Relaxed structures: GeSi4C

Films of GeSi4C with (010) faces were cut to different thicknesses. Each has the bulk's composition, and bare surfaces. Indices refer to the conventional cell of the ordered crystal (Cm). The in-plane lattice was held at the bulk's, and all atoms relaxed.

The (010) surface of GeSi4C (Cm), 3.6 Å film, relaxed in PBE (VASP):
12
Lattice="10.9908 0.0006 0 -0.0236 5.1755 0 0 0 14.7977" pbc="T T F"
Si 10.881 1.116 5.997
Si 3.815 1.033 6.069
Si 1.815 0.131 6.95
C 7.268 1.082 7.13
Si 5.661 0.256 7.344
Ge 9.011 0.266 7.307
Si 0.154 2.843 7.454
Ge 3.504 2.854 7.491
C 1.761 3.669 7.668
Si 7.298 2.719 7.848
Si 9.298 3.621 8.728
Si 5.373 3.704 8.801

The (010) surface of GeSi4C (Cm), 5.4 Å film, relaxed in PBE (VASP):
18
Lattice="10.9908 0.0006 0 -0.0236 5.1755 0 0 0 16.5954" pbc="T T F"
Si 3.758 1.386 5.975
Ge 8.838 0.023 6.08
Si 2.029 0.143 6.97
Si 5.595 0.306 7.033
C 7.37 0.939 6.972
Si 10.882 1.17 7.007
Si 7.431 2.247 8.298
Ge 3.282 2.409 8.298
Si 0.21 3.084 8.298
Si 5.454 3.523 8.298
C 1.905 3.933 8.298
Si 9.063 4.047 8.298
Si 2.029 0.143 9.625
Si 5.595 0.306 9.562
C 7.37 0.939 9.623
Si 10.882 1.17 9.589
Ge 8.838 0.023 10.516
Si 3.758 1.386 10.62

The (010) surface of GeSi4C (Cm), 7.2 Å film, relaxed in PBE (VASP):
24
Lattice="10.9908 0.0006 0 -0.0236 5.1755 0 0 0 18.3931" pbc="T T F"
Si 3.608 1.32 6.177
Si 0.108 1.406 6.204
Ge 9.004 0.314 6.834
C 7.272 1.122 6.828
Si 5.653 0.334 6.876
Si 1.833 0.046 7.083
Si 7.291 2.21 8.297
Ge 3.403 2.646 8.263
Si 0.258 2.668 8.253
Si 9.131 3.643 8.255
Si 5.527 3.736 8.289
C 1.76 3.846 8.375
C 7.267 1.259 10.018
Si 5.765 0.081 10.14
Ge 8.91 0.058 10.13
Si 0.043 1.148 10.104
Si 3.647 1.055 10.139
Si 1.783 4.798 10.096
Si 7.317 2.634 11.31
Si 0.146 2.921 11.517
Ge 3.497 2.901 11.56
C 1.765 3.71 11.565
Si 9.091 3.908 12.216
Si 5.592 3.994 12.189
